Relaxed structures: In4NAs3

Films of In4NAs3 with (11-20) faces were cut to different thicknesses. Each has the bulk's composition, and bare surfaces. Indices refer to the conventional cell of the ordered crystal (R3m). The in-plane lattice was held at the bulk's, and all atoms relaxed.

In4NAs3 (R3m), relaxed in LDA:
{"group": "R3m", "cell": {"a": 4.064, "c": 40.316}, "sites": [["As", "3a", 0, 0, 0.2563], ["As", "3a", 0, 0, 0.5007], ["As", "3a", 0, 0, 0.7451], ["In", "3a", 0, 0, 0.0529], ["In", "3a", 0, 0, 0.3211], ["In", "3a", 0, 0, 0.565], ["In", "3a", 0, 0, 0.809], ["N", "3a", 0, 0, 0.9999]]}

The (11-20) surface of In4NAs3 (R3m), 4.1 Å film, relaxed in LDA:
16
Lattice="13.6419 0 0 -1.2106 6.9341 0 0 0 15.032" pbc="T T F"
As 6.882 0.209 6.047
As 3.079 2.216 6.06
As 9.551 5.144 6.134
In 9.257 0.094 7.109
In 5.438 2.082 7.157
N -0.452 3.683 7.336
In 11.872 5.266 7.293
In 1.597 3.841 7.427
In 2.202 0.374 7.605
N 0.153 0.216 7.696
In 12.478 1.799 7.739
In 8.652 3.561 7.923
In 4.832 5.549 7.874
As 10.156 1.677 8.898
As 6.276 3.676 8.985
As 2.474 5.683 8.972

The (11-20) surface of In4NAs3 (R3m), 6.1 Å film, relaxed in LDA:
24
Lattice="13.6419 0 0 -1.2106 6.9341 0 0 0 17.0639" pbc="T T F"
As 2.829 1.624 6.134
As 9.582 5.131 6.141
As 5.595 6.846 6.094
In 9.3 0.223 6.719
In 5.346 1.949 6.75
In 1.534 3.739 6.807
N -0.522 3.706 6.924
In 12.011 5.476 7.034
N 0.048 0.151 8.532
In 2.181 0.628 8.532
As 10.147 1.866 8.532
In 12.73 2.268 8.532
As 6.294 3.626 8.532
In 8.911 4.161 8.532
As 2.506 5.443 8.532
In 5.079 5.947 8.532
In 12.011 5.476 10.029
N -0.522 3.706 10.14
In 9.3 0.223 10.345
In 5.346 1.949 10.314
In 1.534 3.739 10.257
As 2.829 1.624 10.93
As 9.582 5.131 10.923
As 5.595 6.846 10.97

The (11-20) surface of In4NAs3 (R3m), 8.1 Å film, relaxed in LDA:
32
Lattice="13.6419 0 0 -1.2106 6.9341 0 0 0 19.0959" pbc="T T F"
As 2.777 1.653 6.024
As 9.655 5.146 6.049
As 5.615 6.854 6.029
In 9.309 0.137 6.818
In 5.276 1.87 6.772
In 1.543 3.703 6.966
N -0.505 3.737 7.223
In 11.932 5.456 7.279
In 8.832 3.97 8.242
In 2.156 0.568 8.358
In 5.017 5.83 8.364
As 6.261 3.553 8.474
N 0.053 0.131 8.609
As 10.133 1.762 8.636
In 12.731 2.223 8.628
As 2.45 5.409 8.639
As 3.055 1.942 10.457
N -0.552 3.598 10.486
As 9.528 5.229 10.46
In 12.126 5.69 10.468
As 6.866 0.086 10.622
In 5.622 2.363 10.731
In 1.551 4.035 10.738
In 9.438 0.503 10.854
In 12.538 1.989 11.817
N 0.1 0.27 11.873
In 2.149 0.236 12.13
In 8.704 3.605 12.277
In 4.67 5.337 12.324
As 10.26 1.679 13.047
As 6.221 3.387 13.067
As 2.171 5.12 13.072

The (11-20) surface of In4NAs3 (R3m), 10.2 Å film, relaxed in LDA:
40
Lattice="13.6419 0 0 -1.2106 6.9341 0 0 0 21.1279" pbc="T T F"
As 5.592 6.804 5.985
As 2.722 1.57 6.054
As 9.68 5.111 6.113
In 9.292 0.109 6.722
In 5.254 1.824 6.707
In 1.465 3.645 6.889
N -0.543 3.734 7.316
In 11.917 5.461 7.397
In 8.848 3.977 8.342
In 4.998 5.803 8.341
In 2.157 0.557 8.438
As 6.254 3.538 8.381
As 10.174 1.769 8.466
As 2.44 5.38 8.486
N 0.054 0.13 8.78
In 12.729 2.258 8.804
As 6.865 0.059 10.564
In 9.42 0.467 10.564
As 2.965 1.842 10.564
In 5.55 2.297 10.564
N -0.529 3.562 10.564
In 1.585 4.032 10.564
As 9.571 5.189 10.564
In 12.196 5.758 10.564
N 0.054 0.13 12.348
In 12.729 2.258 12.324
As 2.44 5.38 12.642
In 2.157 0.557 12.69
As 10.174 1.769 12.662
As 6.254 3.538 12.747
In 8.848 3.977 12.786
In 4.998 5.803 12.787
In 11.917 5.461 13.731
N -0.543 3.734 13.812
In 1.465 3.645 14.239
In 9.292 0.109 14.405
In 5.254 1.824 14.421
As 9.68 5.111 15.014
As 2.722 1.57 15.074
As 5.592 6.804 15.142
